CrMnAs2 (P-3m1)

The starting structure is that of CrSb (P6_3/mmc), with Sb replaced by As and half of the Cr replaced by Mn in one ordered arrangement.

How was it computed?
GPAW relaxed the cell in PBE, with GPAW's PBE PAW data sets, plane waves to 550 eV, Gaussian smearing of 0.1 eV. That geometry also served for r2SCAN (VASP). A copy was also relaxed with the machine-learned potential SevenNet-l3i5.

Computing times, on virtual CPUs of a shared server
Method | k-points | One run
PBE (GPAW) | 11×11×6 | 2.8 min on 4 CPUs
r2SCAN (VASP) | 11×11×6 | not given
SevenNet-l3i5 | n/a | under 1 s on 1 CPU
One run is the wall time to compute the 4-atom cell from scratch, at fixed geometry with those k-points, plus any analysis of its bands, orbitals and charges, which differs between methods.

A machine-learned potential finds that this structure, once disturbed, distorts and gains at least 30 meV per atom. The density of states is a broadened average over interpolated bands, and can be 20% or more from the value at the Fermi level itself. The formation energy's elemental references include antiferromagnetic fcc Mn. Bulk CrMnAs2 was computed with parallel spins. At its relaxed geometry under PBE, the lower of two antiparallel starts ends about 75 meV per magnetic atom higher, and no other order was tried.

Where are the atoms?
The crystal is trigonal (P-3m1). Its primitive cell in extended XYZ format, in Å:
4
Lattice="3.6678 0 0 -1.8339 3.1764 0 0 0 5.5161" pbc="T T T"
Cr 0 0 0
Mn 0 0 2.758
As 1.834 1.059 1.391
As 0 2.118 4.125

What is known of its stability?
At 0 K, SevenNet-l3i5 finds it unstable, with imaginary vibration in a supercell of 32 atoms (down to 83i cm⁻¹).

What does the calculation predict?
Property | PBE | SevenNet-l3i5 | r2SCAN
Formation energy (eV/atom) | −0.195 | −0.251 | n/a
Spin moment per atom (μB) | 1.32 | n/a | 1.60
Volume per atom (Å³) | 16.07 | 16.33 | n/a
Bulk modulus (GPa) | n/a | 101 | n/a
Density of states at E_F (states/eV per atom) | 0.63 | n/a | 0.42

It has no band gap in PBE, and the states at the Fermi level are mainly Mn d and Cr d.